Relaxed structures: ScIn3GaN5

In ScIn3GaN5, every Sc atom was replaced by Y or Lu. Each began in the structure of ScIn3GaN5, and the atoms and the lattice relaxed within its symmetry.

ScIn3GaN5 (R3m), relaxed in r2SCAN:
{"group": "R3m", "cell": {"a": 3.449, "c": 42.247}, "sites": [["Ga", "3a", 0, 0, 0.7989], ["In", "3a", 0, 0, 0.1973], ["In", "3a", 0, 0, 0.4017], ["In", "3a", 0, 0, 0.6], ["N", "3a", 0, 0, 0.1457], ["N", "3a", 0, 0, 0.3504], ["N", "3a", 0, 0, 0.549], ["N", "3a", 0, 0, 0.7534], ["N", "3a", 0, 0, 0.9521], ["Sc", "3a", 0, 0, 0.0015]]}

ScIn3GaN5 (R3m), relaxed in PBEsol:
{"group": "R3m", "cell": {"a": 3.44, "c": 42.105}, "sites": [["Ga", "3a", 0, 0, 0.799], ["In", "3a", 0, 0, 0.1974], ["In", "3a", 0, 0, 0.4015], ["In", "3a", 0, 0, 0.6002], ["N", "3a", 0, 0, 0.1457], ["N", "3a", 0, 0, 0.3501], ["N", "3a", 0, 0, 0.5492], ["N", "3a", 0, 0, 0.7532], ["N", "3a", 0, 0, 0.9523], ["Sc", "3a", 0, 0, 0.0015]]}

ScIn3GaN5 (R3m), relaxed in r2SCAN+rVV10:
{"group": "R3m", "cell": {"a": 3.44, "c": 42.147}, "sites": [["Ga", "3a", 0, 0, 0.201], ["In", "3a", 0, 0, 0.4], ["In", "3a", 0, 0, 0.5983], ["In", "3a", 0, 0, 0.8027], ["N", "3a", 0, 0, 0.0479], ["N", "3a", 0, 0, 0.2466], ["N", "3a", 0, 0, 0.451], ["N", "3a", 0, 0, 0.6496], ["N", "3a", 0, 0, 0.8543], ["Sc", "3a", 0, 0, 0.9985]]}

YIn3GaN5 (R3m), relaxed in r2SCAN:
{"group": "R3m", "cell": {"a": 3.504, "c": 43.069}, "sites": [["Ga", "3a", 0, 0, 0.2003], ["In", "3a", 0, 0, 0.4029], ["In", "3a", 0, 0, 0.5955], ["In", "3a", 0, 0, 0.8035], ["N", "3a", 0, 0, 0.0514], ["N", "3a", 0, 0, 0.2451], ["N", "3a", 0, 0, 0.453], ["N", "3a", 0, 0, 0.6456], ["N", "3a", 0, 0, 0.8542], ["Y", "3a", 0, 0, 0.9985]]}

YIn3GaN5 (R3m), relaxed in PBEsol:
{"group": "R3m", "cell": {"a": 3.493, "c": 42.926}, "sites": [["Ga", "3a", 0, 0, 0.2003], ["In", "3a", 0, 0, 0.4027], ["In", "3a", 0, 0, 0.5957], ["In", "3a", 0, 0, 0.8034], ["N", "3a", 0, 0, 0.0513], ["N", "3a", 0, 0, 0.2452], ["N", "3a", 0, 0, 0.4528], ["N", "3a", 0, 0, 0.6458], ["N", "3a", 0, 0, 0.8542], ["Y", "3a", 0, 0, 0.9986]]}

LuIn3GaN5 (R3m), relaxed in PBEsol:
{"group": "R3m", "cell": {"a": 3.474, "c": 42.586}, "sites": [["Ga", "3a", 0, 0, 0.7995], ["In", "3a", 0, 0, 0.1969], ["In", "3a", 0, 0, 0.4032], ["In", "3a", 0, 0, 0.5985], ["Lu", "3a", 0, 0, 0.0014], ["N", "3a", 0, 0, 0.1458], ["N", "3a", 0, 0, 0.3526], ["N", "3a", 0, 0, 0.548], ["N", "3a", 0, 0, 0.7542], ["N", "3a", 0, 0, 0.9501]]}

LuIn3GaN5 (R3m), relaxed in r2SCAN+rVV10:
{"group": "R3m", "cell": {"a": 3.473, "c": 42.607}, "sites": [["Ga", "3a", 0, 0, 0.2006], ["In", "3a", 0, 0, 0.4017], ["In", "3a", 0, 0, 0.5966], ["In", "3a", 0, 0, 0.8032], ["Lu", "3a", 0, 0, 0.9986], ["N", "3a", 0, 0, 0.05], ["N", "3a", 0, 0, 0.2457], ["N", "3a", 0, 0, 0.4521], ["N", "3a", 0, 0, 0.6472], ["N", "3a", 0, 0, 0.8543]]}

YIn3GaN5 (R3m), held on the lattice of ScIn3GaN5, relaxed in r2SCAN:
{"group": "R3m", "cell": {"a": 3.449, "c": 42.247}, "sites": [["Ga", "3a", 0, 0, 0.2], ["In", "3a", 0, 0, 0.4029], ["In", "3a", 0, 0, 0.5954], ["In", "3a", 0, 0, 0.8036], ["N", "3a", 0, 0, 0.0516], ["N", "3a", 0, 0, 0.245], ["N", "3a", 0, 0, 0.453], ["N", "3a", 0, 0, 0.6455], ["N", "3a", 0, 0, 0.8544], ["Y", "3a", 0, 0, 0.9986]]}

YIn3GaN5 (R3m), held on the lattice of ScIn3GaN5, relaxed in PBEsol:
{"group": "R3m", "cell": {"a": 3.44, "c": 42.105}, "sites": [["Ga", "3a", 0, 0, 0.2], ["In", "3a", 0, 0, 0.4027], ["In", "3a", 0, 0, 0.5956], ["In", "3a", 0, 0, 0.8035], ["N", "3a", 0, 0, 0.0515], ["N", "3a", 0, 0, 0.2451], ["N", "3a", 0, 0, 0.4529], ["N", "3a", 0, 0, 0.6457], ["N", "3a", 0, 0, 0.8544], ["Y", "3a", 0, 0, 0.9987]]}
